Relaxed structures: ZnSe

In ZnSe, one Zn atom in 24 was replaced by Ca, Zr or Ta. All runs used one cell of 48 atoms, in which the atoms and the lattice relaxed.

ZnSe (P63mc), relaxed in revPBE0:
{"group": "P6_3mc", "cell": {"a": 4.05, "c": 6.642}, "sites": [["Se", "2b", "1/3", "2/3", 0.8798], ["Zn", "2b", "1/3", "2/3", 0.5052]]}

Ca substituting for Zn in ZnSe (P63mc), 1 in 24, relaxed in r2SCAN:
{"group": "R3", "cell": {"a": 13.96, "c": 19.785}, "sites": [["Ca", "3a", 0, 0, 0.9943], ["Se", "3a", 0, 0, 0.1348], ["Se", "3a", 0, 0, 0.4604], ["Se", "3a", 0, 0, 0.7971], ["Se", "9b", 0.0005, 0.8112, 0.9549], ["Se", "9b", 0.0007, 0.3348, 0.6266], ["Se", "9b", 0.0022, 0.5, 0.1261], ["Se", "9b", 0.0032, 0.8368, 0.2947], ["Se", "9b", 0.1654, 0.1616, 0.6274], ["Se", "9b", 0.1663, 0.8327, 0.1276], ["Se", "9b", 0.1667, 0.3353, 0.7919], ["Zn", "3a", 0, 0, 0.3357], ["Zn", "3a", 0, 0, 0.6714], ["Zn", "9b", 0, 0.3329, 0.1686], ["Zn", "9b", 0.0002, 0.4986, 0.0018], ["Zn", "9b", 0.0002, 0.8287, 0.8322], ["Zn", "9b", 0.0066, 0.5034, 0.3342], ["Zn", "9b", 0.1658, 0.1656, 0.5026], ["Zn", "9b", 0.1659, 0.6668, 0.8371], ["Zn", "9b", 0.1695, 0.8294, 0.0031]]}

Ca substituting for Zn in ZnSe (P63mc), 1 in 24, relaxed in PBEsol:
{"group": "R3", "cell": {"a": 13.876, "c": 19.67}, "sites": [["Ca", "3a", 0, 0, 0.8275], ["Se", "3a", 0, 0, 0.2937], ["Se", "3a", 0, 0, 0.6302], ["Se", "3a", 0, 0, 0.968], ["Se", "9b", 0.0005, 0.8111, 0.7881], ["Se", "9b", 0.0006, 0.3347, 0.46], ["Se", "9b", 0.0022, 0.5, 0.9595], ["Se", "9b", 0.003, 0.8367, 0.128], ["Se", "9b", 0.1654, 0.1618, 0.4607], ["Se", "9b", 0.1663, 0.8328, 0.961], ["Se", "9b", 0.1667, 0.3353, 0.6252], ["Zn", "3a", 0, 0, 0.169], ["Zn", "3a", 0, 0, 0.5047], ["Zn", "9b", 0.0002, 0.4988, 0.8352], ["Zn", "9b", 0.0003, 0.8289, 0.6654], ["Zn", "9b", 0.0004, 0.3337, 0.6686], ["Zn", "9b", 0.0065, 0.5031, 0.1676], ["Zn", "9b", 0.1658, 0.1657, 0.3359], ["Zn", "9b", 0.1658, 0.6669, 0.6704], ["Zn", "9b", 0.1697, 0.8297, 0.8366]]}

Ca substituting for Zn in ZnSe (P63mc), 1 in 24, relaxed in r2SCAN+D3(BJ)-ATM:
{"group": "R3", "cell": {"a": 13.902, "c": 19.703}, "sites": [["Ca", "3a", 0, 0, 0.9935], ["Se", "3a", 0, 0, 0.1341], ["Se", "3a", 0, 0, 0.4604], ["Se", "3a", 0, 0, 0.7973], ["Se", "9b", 0.0005, 0.8108, 0.9549], ["Se", "9b", 0.0007, 0.3348, 0.6266], ["Se", "9b", 0.0022, 0.5, 0.1261], ["Se", "9b", 0.0032, 0.8369, 0.2945], ["Se", "9b", 0.1653, 0.1615, 0.6275], ["Se", "9b", 0.1663, 0.8327, 0.1277], ["Se", "9b", 0.1667, 0.3353, 0.7919], ["Zn", "3a", 0, 0, 0.3358], ["Zn", "3a", 0, 0, 0.6717], ["Zn", "9b", 0.0001, 0.333, 0.1686], ["Zn", "9b", 0.0002, 0.8286, 0.8322], ["Zn", "9b", 0.0003, 0.4987, 0.0018], ["Zn", "9b", 0.0067, 0.5033, 0.3343], ["Zn", "9b", 0.1658, 0.1656, 0.5027], ["Zn", "9b", 0.166, 0.6668, 0.837], ["Zn", "9b", 0.1697, 0.8294, 0.0032]]}

Ca substituting for Zn in ZnSe (P63mc), 1 in 24, relaxed in HSE06:
{"group": "R3", "cell": {"a": 14.049, "c": 19.895}, "sites": [["Ca", "3a", 0, 0, 0.9957], ["Se", "3a", 0, 0, 0.1356], ["Se", "3a", 0, 0, 0.4603], ["Se", "3a", 0, 0, 0.7967], ["Se", "9b", 0.0005, 0.8123, 0.9549], ["Se", "9b", 0.0007, 0.3326, 0.96], ["Se", "9b", 0.002, 0.5, 0.1262], ["Se", "9b", 0.0031, 0.8365, 0.2948], ["Se", "9b", 0.1655, 0.1619, 0.6273], ["Se", "9b", 0.1664, 0.8329, 0.1275], ["Se", "9b", 0.1668, 0.3353, 0.7919], ["Zn", "3a", 0, 0, 0.3355], ["Zn", "3a", 0, 0, 0.671], ["Zn", "9b", 0.0001, 0.4985, 0.0018], ["Zn", "9b", 0.0003, 0.8289, 0.8321], ["Zn", "9b", 0.0004, 0.3337, 0.8352], ["Zn", "9b", 0.0063, 0.5034, 0.3341], ["Zn", "9b", 0.1656, 0.6667, 0.8373], ["Zn", "9b", 0.1659, 0.1656, 0.5023], ["Zn", "9b", 0.1692, 0.8295, 0.0029]]}

Ca substituting for Zn in ZnSe (P63mc), 1 in 24, relaxed in revPBE0:
{"group": "R3", "cell": {"a": 14.133, "c": 20.008}, "sites": [["Ca", "3a", 0, 0, 0.9962], ["Se", "3a", 0, 0, 0.136], ["Se", "3a", 0, 0, 0.4603], ["Se", "3a", 0, 0, 0.7966], ["Se", "9b", 0.0004, 0.8126, 0.955], ["Se", "9b", 0.0007, 0.3325, 0.96], ["Se", "9b", 0.002, 0.5, 0.1262], ["Se", "9b", 0.0031, 0.8365, 0.2949], ["Se", "9b", 0.1655, 0.1619, 0.6272], ["Se", "9b", 0.1664, 0.8329, 0.1275], ["Se", "9b", 0.1669, 0.3353, 0.7919], ["Zn", "3a", 0, 0, 0.3354], ["Zn", "3a", 0, 0, 0.6708], ["Zn", "9b", 0, 0.4984, 0.0018], ["Zn", "9b", 0.0003, 0.8289, 0.8321], ["Zn", "9b", 0.0004, 0.3337, 0.8352], ["Zn", "9b", 0.0063, 0.5036, 0.334], ["Zn", "9b", 0.1655, 0.6667, 0.8374], ["Zn", "9b", 0.1659, 0.1656, 0.5022], ["Zn", "9b", 0.169, 0.8294, 0.0028]]}

Zr substituting for Zn in ZnSe (P63mc), 1 in 24, spin-polarized, relaxed in r2SCAN:
{"group": "R3", "cell": {"a": 13.943, "c": 19.788}, "sites": [["Se", "3a", 0, 0, 0.2935], ["Se", "3a", 0, 0, 0.6299], ["Se", "3a", 0, 0, 0.9638], ["Se", "9b", 0.0003, 0.3341, 0.4599], ["Se", "9b", 0.0003, 0.8188, 0.7901], ["Se", "9b", 0.0019, 0.5002, 0.9597], ["Se", "9b", 0.0023, 0.8359, 0.1271], ["Se", "9b", 0.1659, 0.1632, 0.4606], ["Se", "9b", 0.1665, 0.3348, 0.6258], ["Se", "9b", 0.1667, 0.8329, 0.9606], ["Zn", "3a", 0, 0, 0.169], ["Zn", "3a", 0, 0, 0.5043], ["Zn", "9b", 0, 0.8296, 0.666], ["Zn", "9b", 0.0002, 0.8323, 0.0028], ["Zn", "9b", 0.0002, 0.3334, 0.0021], ["Zn", "9b", 0.0003, 0.4991, 0.8353], ["Zn", "9b", 0.0059, 0.5024, 0.1683], ["Zn", "9b", 0.1659, 0.1657, 0.3358], ["Zn", "9b", 0.1695, 0.3395, 0.8364], ["Zr", "3a", 0, 0, 0.8284]]}

Zr substituting for Zn in ZnSe (P63mc), 1 in 24, spin-polarized, relaxed in PBEsol:
{"group": "R3", "cell": {"a": 13.86, "c": 19.659}, "sites": [["Se", "3a", 0, 0, 0.1273], ["Se", "3a", 0, 0, 0.4602], ["Se", "3a", 0, 0, 0.7974], ["Se", "9b", 0.0001, 0.3339, 0.6266], ["Se", "9b", 0.0004, 0.8191, 0.9572], ["Se", "9b", 0.0021, 0.5004, 0.1264], ["Se", "9b", 0.0021, 0.836, 0.2933], ["Se", "9b", 0.1659, 0.1633, 0.6275], ["Se", "9b", 0.1664, 0.3349, 0.7928], ["Se", "9b", 0.1667, 0.8327, 0.1274], ["Zn", "3a", 0, 0, 0.3357], ["Zn", "3a", 0, 0, 0.6715], ["Zn", "9b", 0, 0.8295, 0.8329], ["Zn", "9b", 0.0002, 0.8332, 0.1688], ["Zn", "9b", 0.0004, 0.3336, 0.1688], ["Zn", "9b", 0.0007, 0.4996, 0.002], ["Zn", "9b", 0.006, 0.502, 0.3354], ["Zn", "9b", 0.1658, 0.1656, 0.5027], ["Zn", "9b", 0.1693, 0.3399, 0.0032], ["Zr", "3a", 0, 0, 0.9927]]}

Zr substituting for Zn in ZnSe (P63mc), 1 in 24, spin-polarized, relaxed in r2SCAN+D3(BJ)-ATM:
{"group": "R3", "cell": {"a": 13.884, "c": 19.708}, "sites": [["Se", "3a", 0, 0, 0.2935], ["Se", "3a", 0, 0, 0.6302], ["Se", "3a", 0, 0, 0.9634], ["Se", "9b", 0.0004, 0.8183, 0.79], ["Se", "9b", 0.0004, 0.3342, 0.4599], ["Se", "9b", 0.002, 0.5002, 0.9596], ["Se", "9b", 0.0023, 0.836, 0.127], ["Se", "9b", 0.1658, 0.163, 0.4607], ["Se", "9b", 0.1665, 0.3349, 0.6258], ["Se", "9b", 0.1666, 0.8328, 0.9607], ["Zn", "3a", 0, 0, 0.169], ["Zn", "3a", 0, 0, 0.5046], ["Zn", "9b", 0.0001, 0.8295, 0.666], ["Zn", "9b", 0.0001, 0.8325, 0.0027], ["Zn", "9b", 0.0002, 0.3334, 0.0021], ["Zn", "9b", 0.0004, 0.4991, 0.8353], ["Zn", "9b", 0.0059, 0.5024, 0.1684], ["Zn", "9b", 0.1658, 0.1657, 0.3359], ["Zn", "9b", 0.1696, 0.3396, 0.8364], ["Zr", "3a", 0, 0, 0.8279]]}

Zr substituting for Zn in ZnSe (P63mc), 1 in 24, spin-polarized, relaxed in HSE06:
{"group": "R3", "cell": {"a": 14.017, "c": 19.843}, "sites": [["Se", "3a", 0, 0, 0.1313], ["Se", "3a", 0, 0, 0.4604], ["Se", "3a", 0, 0, 0.797], ["Se", "9b", 0.0003, 0.8182, 0.9565], ["Se", "9b", 0.0006, 0.3326, 0.9601], ["Se", "9b", 0.0019, 0.5001, 0.1264], ["Se", "9b", 0.0026, 0.8361, 0.2942], ["Se", "9b", 0.1657, 0.1627, 0.6274], ["Se", "9b", 0.1664, 0.8329, 0.1274], ["Se", "9b", 0.1668, 0.3351, 0.7923], ["Zn", "3a", 0, 0, 0.3354], ["Zn", "3a", 0, 0, 0.6713], ["Zn", "9b", 0, 0.333, 0.1686], ["Zn", "9b", 0.0003, 0.8294, 0.8332], ["Zn", "9b", 0.0004, 0.4988, 0.0018], ["Zn", "9b", 0.0049, 0.5029, 0.3344], ["Zn", "9b", 0.1661, 0.1658, 0.5024], ["Zn", "9b", 0.1665, 0.1665, 0.1695], ["Zn", "9b", 0.1685, 0.8299, 0.0026], ["Zr", "3a", 0, 0, 0.9949]]}

Zr substituting for Zn in ZnSe (P63mc), 1 in 24, spin-polarized, relaxed in revPBE0:
{"group": "R3", "cell": {"a": 14.1, "c": 19.958}, "sites": [["Se", "3a", 0, 0, 0.1321], ["Se", "3a", 0, 0, 0.4603], ["Se", "3a", 0, 0, 0.7967], ["Se", "9b", 0.0003, 0.8184, 0.9565], ["Se", "9b", 0.0005, 0.3326, 0.9601], ["Se", "9b", 0.0018, 0.5, 0.1264], ["Se", "9b", 0.0026, 0.836, 0.2943], ["Se", "9b", 0.1658, 0.1628, 0.6273], ["Se", "9b", 0.1664, 0.8329, 0.1273], ["Se", "9b", 0.1668, 0.3351, 0.7923], ["Zn", "3a", 0, 0, 0.3354], ["Zn", "3a", 0, 0, 0.671], ["Zn", "9b", 0.0003, 0.4987, 0.0018], ["Zn", "9b", 0.0003, 0.8296, 0.8332], ["Zn", "9b", 0.0004, 0.3337, 0.8352], ["Zn", "9b", 0.0048, 0.503, 0.3342], ["Zn", "9b", 0.1662, 0.1658, 0.5022], ["Zn", "9b", 0.1667, 0.6667, 0.8363], ["Zn", "9b", 0.1682, 0.8299, 0.0024], ["Zr", "3a", 0, 0, 0.9958]]}

Ta substituting for Zn in ZnSe (P63mc), 1 in 24, spin-polarized, relaxed in r2SCAN:
{"group": "R3", "cell": {"a": 13.921, "c": 19.752}, "sites": [["Se", "3a", 0, 0, 0.2933], ["Se", "3a", 0, 0, 0.6291], ["Se", "3a", 0, 0, 0.9582], ["Se", "9b", 0, 0.8244, 0.7923], ["Se", "9b", 0, 0.3335, 0.46], ["Se", "9b", 0.0013, 0.5004, 0.9599], ["Se", "9b", 0.0014, 0.8351, 0.1263], ["Se", "9b", 0.1663, 0.1646, 0.4605], ["Se", "9b", 0.1664, 0.3341, 0.6266], ["Se", "9b", 0.1669, 0.3339, 0.9603], ["Ta", "3a", 0, 0, 0.8284], ["Zn", "3a", 0, 0, 0.1688], ["Zn", "3a", 0, 0, 0.5034], ["Zn", "9b", 0.0003, 0.3337, 0.0021], ["Zn", "9b", 0.0004, 0.8332, 0.0018], ["Zn", "9b", 0.0005, 0.4998, 0.8352], ["Zn", "9b", 0.0046, 0.5011, 0.1691], ["Zn", "9b", 0.1642, 0.6668, 0.3336], ["Zn", "9b", 0.1661, 0.1658, 0.3357], ["Zn", "9b", 0.168, 0.3381, 0.8361]]}

Ta substituting for Zn in ZnSe (P63mc), 1 in 24, spin-polarized, relaxed in PBEsol:
{"group": "R3", "cell": {"a": 13.838, "c": 19.636}, "sites": [["Se", "3a", 0, 0, 0.1231], ["Se", "3a", 0, 0, 0.46], ["Se", "3a", 0, 0, 0.7961], ["Se", "9b", 0, 0.3335, 0.6266], ["Se", "9b", 0.0013, 0.8351, 0.2928], ["Se", "9b", 0.0014, 0.5005, 0.1266], ["Se", "9b", 0.1584, 0.6667, 0.6259], ["Se", "9b", 0.1663, 0.3342, 0.7934], ["Se", "9b", 0.1664, 0.1646, 0.6273], ["Se", "9b", 0.1669, 0.3339, 0.127], ["Ta", "3a", 0, 0, 0.9942], ["Zn", "3a", 0, 0, 0.3355], ["Zn", "3a", 0, 0, 0.6703], ["Zn", "9b", 0, 0.3329, 0.5021], ["Zn", "9b", 0.0005, 0.8336, 0.1682], ["Zn", "9b", 0.0007, 0.4999, 0.0019], ["Zn", "9b", 0.0048, 0.501, 0.336], ["Zn", "9b", 0.1642, 0.6668, 0.5004], ["Zn", "9b", 0.1661, 0.1657, 0.5025], ["Zn", "9b", 0.1679, 0.3382, 0.0028]]}

Ta substituting for Zn in ZnSe (P63mc), 1 in 24, spin-polarized, relaxed in r2SCAN+D3(BJ)-ATM:
{"group": "R3", "cell": {"a": 13.861, "c": 19.678}, "sites": [["Se", "3a", 0, 0, 0.2933], ["Se", "3a", 0, 0, 0.6293], ["Se", "3a", 0, 0, 0.9582], ["Se", "9b", 0, 0.824, 0.7922], ["Se", "9b", 0.0002, 0.3334, 0.7933], ["Se", "9b", 0.0014, 0.8352, 0.1262], ["Se", "9b", 0.0014, 0.5004, 0.9598], ["Se", "9b", 0.1662, 0.1645, 0.4606], ["Se", "9b", 0.1663, 0.3342, 0.6265], ["Se", "9b", 0.1669, 0.3339, 0.9603], ["Ta", "3a", 0, 0, 0.8282], ["Zn", "3a", 0, 0, 0.1688], ["Zn", "3a", 0, 0, 0.5037], ["Zn", "9b", 0.0004, 0.3337, 0.0021], ["Zn", "9b", 0.0004, 0.8332, 0.0018], ["Zn", "9b", 0.0006, 0.4999, 0.8352], ["Zn", "9b", 0.0047, 0.501, 0.1691], ["Zn", "9b", 0.1641, 0.6668, 0.3336], ["Zn", "9b", 0.1661, 0.1658, 0.3358], ["Zn", "9b", 0.168, 0.3381, 0.8362]]}
